Relaxed structures: NaAg2SbS4

Films of NaAg2SbS4 with (100) faces were cut to different thicknesses. Each has the bulk's composition, and bare surfaces. Indices refer to the conventional cell of the ordered crystal (I-42m). The in-plane lattice was held at the bulk's, and all atoms relaxed.

The (100) surface of NaAg2SbS4 (I-42m), 6.1 Å film, relaxed in LDA (VASP):
16
Lattice="10.3056 0 0 0 6.0672 0 0 0 18.7651" pbc="T T F"
S 8.781 1.847 6.579
S 1.524 4.22 6.579
Na 5.153 3.034 7.706
Sb 0 3.034 7.883
Ag 8.491 0.214 8.272
Ag 1.815 5.853 8.272
S 6.44 1.293 9.308
S 3.866 4.774 9.308
S 1.287 1.741 9.457
S 9.018 4.327 9.457
Ag 3.338 2.82 10.494
Ag 6.968 3.247 10.494
Sb 5.153 0 10.882
Na 0 0 11.06
S 3.629 1.186 12.186
S 6.677 4.881 12.186

The (100) surface of NaAg2SbS4 (I-42m), 9.1 Å film, relaxed in LDA (VASP):
24
Lattice="10.3056 0 0 0 6.0672 0 0 0 21.7987" pbc="T T F"
S 8.828 1.823 6.443
S 1.478 4.244 6.443
Sb 0 3.034 7.776
Ag 8.52 0.204 8.095
Na 5.153 3.034 8.083
Ag 1.785 5.863 8.095
S 1.345 1.749 9.298
S 8.961 4.318 9.298
S 6.585 1.266 9.476
S 3.72 4.802 9.476
Na 0 0 10.899
Sb 5.153 0 10.899
Ag 2.786 3.034 10.899
Ag 7.519 3.034 10.899
S 3.72 1.266 12.323
S 6.585 4.802 12.323
S 8.961 1.749 12.501
S 1.345 4.318 12.501
Ag 1.785 0.204 13.704
Na 5.153 3.034 13.716
Ag 8.52 5.863 13.704
Sb 0 3.034 14.023
S 1.478 1.823 15.356
S 8.828 4.244 15.356

The (100) surface of NaAg2SbS4 (I-42m), 12.1 Å film, relaxed in LDA (VASP):
32
Lattice="10.3056 0 0 0 6.0672 0 0 0 24.8324" pbc="T T F"
S 8.766 1.867 6.506
S 1.54 4.2 6.506
Sb 0 3.034 7.809
Na 5.153 3.034 7.983
Ag 8.511 0.226 8.163
Ag 1.795 5.841 8.163
S 6.534 1.272 9.423
S 1.247 1.704 9.364
S 9.058 4.363 9.364
S 3.772 4.795 9.423
Ag 7.644 2.937 10.821
Ag 2.661 3.13 10.821
Sb 5.153 0 10.887
Na 0 0 11.11
S 3.688 1.332 12.203
S 6.618 4.735 12.203
S 8.84 1.701 12.629
S 1.465 4.366 12.629
Na 5.153 3.034 13.723
Sb 0 3.034 13.946
Ag 2.492 0.096 14.011
Ag 7.814 5.971 14.011
S 1.381 1.762 15.409
S 8.924 4.305 15.409
S 6.4 1.33 15.468
S 3.905 4.738 15.468
Ag 3.358 2.807 16.669
Ag 6.948 3.26 16.669
Na 0 0 16.85
Sb 5.153 0 17.024
S 3.613 1.166 18.327
S 6.692 4.901 18.327

The (100) surface of NaAg2SbS4 (I-42m), 15.2 Å film, relaxed in LDA (VASP):
40
Lattice="10.3056 0 0 0 6.0672 0 0 0 27.866" pbc="T T F"
S 8.78 1.863 6.475
S 1.525 4.204 6.475
Sb 0 3.034 7.791
Ag 8.538 0.214 8.113
Na 5.153 3.034 8.082
Ag 1.767 5.853 8.113
S 1.275 1.714 9.335
S 9.031 4.354 9.335
S 6.577 1.244 9.455
S 3.729 4.824 9.455
Ag 7.618 2.977 10.839
Ag 2.688 3.091 10.839
Sb 5.153 0 10.9
Na 0 0 11.042
S 3.776 1.379 12.254
S 6.529 4.688 12.254
S 8.889 1.701 12.576
S 1.416 4.367 12.576
Ag 2.581 0 13.933
Ag 7.725 0 13.933
Sb 0 3.034 13.933
Na 5.153 3.034 13.933
S 1.416 1.701 15.29
S 8.889 4.367 15.29
S 6.529 1.379 15.612
S 3.776 4.688 15.612
Na 0 0 16.824
Sb 5.153 0 16.966
Ag 2.688 2.977 17.027
Ag 7.618 3.091 17.027
S 3.729 1.244 18.411
S 6.577 4.824 18.411
S 9.031 1.714 18.531
S 1.275 4.354 18.531
Ag 1.767 0.214 19.753
Na 5.153 3.034 19.784
Ag 8.538 5.853 19.753
Sb 0 3.034 20.075
S 1.525 1.863 21.391
S 8.78 4.204 21.391
